LiLa2AuO2Te2 (P-4m2)

This crystal was built from LiLa2AuO2Se2 (P-4m2) by replacing Se by Te.

How was it computed?
We optimised the atoms and lattice with plane-wave r2SCAN in our DFT code, keeping the symmetry. We then ran the hybrid HSE06 (VASP) and the hybrid HISS+SOC (our DFT code) on the result. For comparison we relaxed it with PBEsol (our DFT code).

Computing times, on virtual CPUs of a shared AMD EPYC server
Method | k-points | One run
r2SCAN (our DFT code) | 7×7×3 | 41 s on 1 CPU
PBEsol (our DFT code) | 7×7×3 | 28 s on 1 CPU
r2SCAN+D4 (our DFT code) | 7×7×3 | 28 s on 1 CPU
MVS (VASP) | 7×7×3 | not given
HSE06 (VASP) | 4×4×2 | not given
HISS+SOC (our DFT code) | 4×4×2 | 5.6 min on 2 CPUs
One run is the wall time to compute the 8-atom cell from scratch, at fixed geometry with those k-points, plus any analysis of its bands, orbitals and charges, which differs between methods.

HISS is a doubly range-separated hybrid on PBE, with exact exchange only at middle range.

What does the calculation predict?
Property | Method and value
Band gap (eV) | r2SCAN gives 1.55, HSE06 gives 2.07, PBEsol gives 1.29, HISS+SOC gives 2.10
Formation energy (eV/atom) | r2SCAN gives −2.280, PBEsol gives −2.096
Volume per atom (Å³) | r2SCAN gives 21.77, PBEsol gives 20.90
Mean static permittivity | r2SCAN gives 20.6
Bulk modulus (GPa) | PBEsol gives 67
Harmonic-mean electron mass (m_e) | r2SCAN gives 3.019
Harmonic-mean hole mass (m_e) | r2SCAN gives 0.43, PBEsol gives 0.36

In r2SCAN the conduction edge is mainly Au s and La d. MVS in the program VASP disagrees on the harmonic-mean electron mass, giving 1.551 m_e. WC in the program GPAW has no result, as it didn't converge within the allowed steps.

What is known of its stability?
At 0 K, r2SCAN finds no imaginary vibration at the zone centre, though the machine-learned potential SevenNet-0 finds almost no stiffness against one strain.

Where are the atoms?
The crystal is tetragonal (P-4m2). Its primitive cell in fractional coordinates:
a, b, c = 4.24, 4.24, 9.692 Å; α, β, γ = 90°, 90°, 90°
Li 0 0 0
O 0.5 0.5 0.5
O 0 0 0.5
Te 0 0.5 0.811
Te 0.5 0 0.189
La 0 0.5 0.3807
La 0.5 0 0.6193
Au 0.5 0.5 0

La has 4 O at 2.41 Å.